Relaxed structures: TiPt3SSe7

One point defect at a time was put into TiPt3SSe7: Ti-on-Se antisite (site 7 of 7); Pt vacancy (next to 2 S and 4 Se); S-on-Pt antisite (next to 2 S and 4 Se). The perfect cell has 24 atoms. Its lattice was held, and the atoms relaxed.

A neutral Ti-on-Se antisite (site 7 of 7) in TiPt3SSe7 (Pm), 24-atom cell, relaxed in PBE+D3(BJ):
24
Lattice="-6.2392 -3.6652 -0.0538 6.2392 -3.6652 0.0538 0.0856 3.6652 10.5935" pbc="T T T"
Se 2.105 -5.474 1.182
Se 2.105 -1.856 1.182
Se -1.058 -3.665 1.292
Se 5.187 -3.665 1.299
Se 0.983 -3.665 3.601
Se -2.016 -1.671 4.01
Se 4.223 -1.994 4.064
Se 1.109 0 4.253
Ti 2.663 -3.665 5.244
Ti -2.664 -3.665 5.356
Pt 0.046 -1.884 5.52
Pt 0.046 1.884 5.52
Ti -1.161 0 6.669
Se -4.029 -1.853 6.818
Se 2.21 -1.812 6.872
Se -0.924 -3.665 7.035
Se -5.101 0 9.124
Se 0.992 0 9.079
S -1.936 -1.742 9.185
S -1.936 1.742 9.185
Pt -3.003 0 10.438
Pt 3.233 0 10.386
Pt 0.062 -1.829 10.499
Pt 0.062 1.829 10.499

A neutral Pt vacancy (next to 2 S and 4 Se) in TiPt3SSe7 (Pm), 24-atom cell, relaxed in PBE+D3(BJ):
23
Lattice="-6.2392 -3.6652 -0.0538 6.2392 -3.6652 0.0538 0.0856 3.6652 10.5935" pbc="T T T"
Se 2.147 -1.453 0.961
Se -1.15 -3.733 1.164
Se 5.248 -3.68 1.372
Se 1.98 -5.072 1.538
Se -2.142 -1.891 3.716
Se 4.044 -1.85 3.757
Se 0.922 -3.694 4.071
Se 1.022 -0.069 4.081
Ti -2.848 -3.701 5.33
Ti -2.874 -0.049 5.269
Pt 6.011 -1.881 5.391
Pt -0.208 -1.829 5.42
Se -4.263 -1.868 6.57
Se 2.003 -1.896 6.671
Se -1.14 0.041 6.967
Se -1.057 -3.666 7.07
S -1.708 -2.088 9.111
Se 1.152 -0.006 9.188
S -2.08 1.879 9.357
Se -4.679 -0.117 9.518
Pt 3.273 0.121 10.525
Pt -0.019 1.784 10.505
Pt 0.192 -1.878 10.572

A neutral S-on-Pt antisite (next to 2 S and 4 Se) in TiPt3SSe7 (Pm), 24-atom cell, relaxed in PBE+D3(BJ):
24
Lattice="-6.2392 -3.6652 -0.0538 6.2392 -3.6652 0.0538 0.0856 3.6652 10.5935" pbc="T T T"
Se 2.058 -5.477 1.349
Se 2.058 -1.853 1.349
Se -0.913 -3.665 1.352
Se 5.281 -3.665 1.37
Se -2.117 -1.832 3.671
Se 4.122 -1.833 3.725
Se 1.006 -3.665 4.07
Se 1.012 0 4.072
Ti -2.835 -3.665 5.246
Ti -2.828 0 5.254
Pt -0.148 -1.827 5.369
Pt 6.091 -1.839 5.423
Se -4.171 -1.834 6.574
Se 2.068 -1.831 6.628
Se -1.062 -3.665 6.937
Se -1.064 0 6.933
Se -5.077 0 9.097
Se 1.185 0 9.181
S -1.96 -1.895 9.276
S -1.96 1.895 9.276
Pt 0.096 -1.836 10.512
S -3.005 0 10.539
Pt 0.096 1.836 10.512
Pt 3.263 0 10.593
